Relaxed structures from a DFT study of ZnO (P63mc) with In on 2.08% of the Zn sites (8.8×10²⁰ cm⁻³); periodic array of neutral dopants, at the undoped r2SCAN lattice

They can include metastable forms, forms that only their symmetry keeps from distorting, and reference structures, such as a clean host or a free molecule. Many lattices were held, and may come from another functional.

A doped cell (1 In, 48 O and 47 Zn atoms), relaxed in r2SCAN on the undoped crystal's lattice:
96
Lattice="0 0 -10.4233 -9.7064 -5.604 0 -9.7064 5.604 0" pbc="T T T"
Zn -12.977 -3.679 -10.412
Zn -9.671 -3.679 -10.412
Zn -17.728 -0.932 -10.412
Zn -4.92 -0.932 -10.412
Zn -12.974 1.809 -10.412
Zn -9.675 1.809 -10.412
O -6.474 -3.738 -8.456
O -14.56 -0.934 -8.456
O -11.324 -0.93 -8.456
O -8.089 -0.934 -8.456
O -6.468 1.866 -8.456
O -12.934 -3.739 -8.443
O -9.714 -3.739 -8.443
O -4.847 -0.939 -8.443
O -1.618 -0.934 -8.356
O -12.943 1.876 -8.443
O -9.705 1.876 -8.443
O -8.095 4.665 -8.443
Zn -8.087 -4.669 -7.82
Zn -12.942 -1.86 -7.823
Zn -9.707 -1.86 -7.823
Zn -6.478 -1.873 -7.823
Zn -14.567 0.93 -7.823
Zn -11.324 0.932 -7.82
Zn -8.081 0.93 -7.823
Zn -4.855 0.935 -7.82
Zn -6.464 3.731 -7.823
Zn -11.324 -4.625 -7.748
Zn -3.274 -1.89 -7.748
Zn -9.668 3.714 -7.748
O -12.941 -1.866 -5.85
O -9.708 -1.866 -5.85
O -6.472 -1.87 -5.85
O -14.562 0.934 -5.85
O -8.086 0.934 -5.85
O -6.47 3.734 -5.85
O -8.088 -4.67 -5.847
O -3.234 -1.867 -5.789
O -11.324 0.933 -5.847
O -4.854 0.934 -5.847
O -1.618 0.933 -5.789
O -9.708 3.737 -5.789
Zn -12.959 -3.723 -5.213
Zn -9.689 -3.723 -5.213
Zn -6.47 -3.736 -5.221
Zn -17.775 -0.925 -5.213
Zn -14.56 -0.934 -5.226
Zn -11.324 -0.935 -5.221
Zn -8.089 -0.934 -5.226
Zn -4.873 -0.925 -5.213
Zn -1.618 -0.934 -5.17
Zn -12.944 1.846 -5.213
Zn -9.704 1.846 -5.213
Zn -6.472 1.868 -5.221
O -14.56 -0.934 -3.251
O -8.089 -0.934 -3.251
O -12.957 -3.724 -3.237
O -9.692 -3.724 -3.237
O -6.473 -3.737 -3.244
O -17.777 -0.927 -3.237
O -11.324 -0.932 -3.244
O -4.871 -0.927 -3.237
O -1.618 -0.934 -3.161
O -12.945 1.849 -3.237
O -9.703 1.849 -3.237
O -6.469 1.867 -3.244
Zn -11.324 -4.625 -2.668
Zn -3.274 -1.89 -2.668
Zn -9.668 3.714 -2.668
Zn -8.083 -4.667 -2.609
Zn -16.164 -1.874 -2.62
Zn -12.944 -1.854 -2.62
Zn -9.705 -1.854 -2.62
Zn -6.484 -1.874 -2.62
Zn -14.571 0.925 -2.62
Zn -11.324 0.928 -2.609
Zn -8.077 0.925 -2.62
Zn -4.859 0.937 -2.609
O -11.324 -4.579 -0.656
O -3.314 -1.914 -0.656
O -9.628 3.69 -0.656
O -8.107 -4.681 -0.628
O -6.492 -1.884 -0.642
O -12.939 -1.842 -0.642
O -9.71 -1.842 -0.642
O -14.584 0.924 -0.642
O -8.064 0.924 -0.642
O -4.835 0.923 -0.628
O -11.324 0.956 -0.628
O -6.45 3.72 -0.642
Zn -6.483 -3.743 -0.007
Zn -14.56 -0.934 -0.006
Zn -11.324 -0.92 -0.007
Zn -8.089 -0.934 -0.006
In -1.618 -0.934 -0.011
Zn -6.459 1.861 -0.007
